Relaxed structures: MoSe2

In MoSe2, one Mo atom in 8 was replaced by Cr, Sb or Bi. All runs used one cell of 24 atoms, in which the atoms and the lattice relaxed.

MoSe2 (P63/mmc), relaxed in rev-vdW-DF2 (VASP):
{"group": "P6_3/mmc", "cell": {"a": 3.303, "c": 13.033}, "sites": [["Mo", "2c", "1/3", "2/3", 0.25], ["Se", "4f", "1/3", "2/3", 0.6213]]}

Cr substituting for Mo in MoSe2 (P63/mmc), 1 in 8, relaxed in rev-vdW-DF2 (VASP) (doubtful):
{"group": "P-6m2", "cell": {"a": 6.585, "c": 12.997}, "sites": [["Cr", "1a", 0, 0, 0], ["Mo", "1f", "2/3", "1/3", 0.5], ["Mo", "3j", 0.5011, 0.0021, 0], ["Mo", "3k", 0.1667, 0.3333, 0.5], ["Se", "2g", 0, 0, 0.3708], ["Se", "2i", "2/3", "1/3", 0.1301], ["Se", "6n", 0.0002, 0.5001, 0.3706], ["Se", "6n", 0.1617, 0.3235, 0.1256]]}

Sb substituting for Mo in MoSe2 (P63/mmc), 1 in 8, spin-polarized, relaxed in rev-vdW-DF2 (VASP):
{"group": "P-6m2", "cell": {"a": 6.789, "c": 12.826}, "sites": [["Mo", "1f", "2/3", "1/3", 0.5], ["Mo", "3j", 0.0085, 0.5043, 0], ["Mo", "3k", 0.1668, 0.3335, 0.5], ["Sb", "1a", 0, 0, 0], ["Se", "2g", 0, 0, 0.3718], ["Se", "2i", "2/3", "1/3", 0.125], ["Se", "6n", 0.1768, 0.3537, 0.1335], ["Se", "6n", 0.5, 0.0001, 0.3717]]}

Bi substituting for Mo in MoSe2 (P63/mmc), 1 in 8, relaxed in rev-vdW-DF2 (VASP):
{"group": "P-6m2", "cell": {"a": 6.799, "c": 12.895}, "sites": [["Bi", "1a", 0, 0, 0], ["Mo", "1f", "2/3", "1/3", 0.5], ["Mo", "3j", 0.0118, 0.5059, 0], ["Mo", "3k", 0.1668, 0.3336, 0.5], ["Se", "2g", 0, 0, 0.3724], ["Se", "2i", "2/3", "1/3", 0.1231], ["Se", "6n", 0.1821, 0.3642, 0.1369], ["Se", "6n", 0.5001, 0.0002, 0.3724]]}
